Relaxed structures: CdZnCl4

Biaxial strain was applied to a sheet of CdZnCl4 in its plane. Positive strain is tensile. Only the atoms relaxed in the strained cells.

A sheet of CdZnCl4, relaxed in PBE (VASP):
12
Lattice="3.7538 0 0 0 12.9865 0 0 0 15.9743" pbc="T T F"
Cl 1.877 5.187 6.529
Cl 0 8.678 6.489
Cl 1.877 12.095 6.644
Cl 0 2.134 6.655
Zn 0 4.206 7.912
Cd 1.877 7.459 7.901
Zn 1.877 1.135 8.062
Cd 0 10.868 8.074
Cl 1.877 3.206 9.32
Cl 0 6.232 9.331
Cl 0 0.154 9.445
Cl 1.877 9.649 9.485

A sheet of CdZnCl4, +1% biaxial strain in its plane, relaxed in PBE (VASP):
12
Lattice="3.7899 0 0 0 13.1195 0 0 0 15.9743" pbc="T T F"
Cl 1.895 5.237 6.541
Cl 0 8.76 6.514
Cl 0 2.161 6.666
Cl 1.895 12.226 6.663
Zn 0 4.244 7.905
Cd 1.895 7.529 7.902
Zn 1.895 1.151 8.069
Cd 0 10.986 8.073
Cl 1.895 3.235 9.309
Cl 0 6.289 9.312
Cl 0 0.158 9.434
Cl 1.895 9.755 9.461

A sheet of CdZnCl4, +2% biaxial strain in its plane, relaxed in PBE (VASP):
12
Lattice="3.8274 0 0 0 13.2494 0 0 0 15.9743" pbc="T T F"
Cl 1.914 5.285 6.549
Cl 0 8.841 6.537
Cl 0 2.187 6.677
Cl 1.914 12.356 6.687
Zn 0 4.281 7.895
Cd 1.914 7.597 7.897
Zn 1.914 1.168 8.079
Cd 0 11.102 8.077
Cl 1.914 3.262 9.298
Cl 0 6.342 9.288
Cl 0 0.164 9.425
Cl 1.914 9.858 9.437

A sheet of CdZnCl4, +3% biaxial strain in its plane, relaxed in PBE (VASP):
12
Lattice="3.8649 0 0 0 13.3793 0 0 0 15.9743" pbc="T T F"
Cl 1.932 5.33 6.55
Cl 0 8.922 6.558
Cl 0 2.211 6.689
Cl 1.932 12.486 6.719
Zn 0 4.317 7.878
Cd 1.932 7.663 7.885
Zn 1.932 1.185 8.097
Cd 0 11.219 8.09
Cl 1.932 3.291 9.285
Cl 0 6.396 9.255
Cl 0 0.173 9.425
Cl 1.932 9.959 9.416
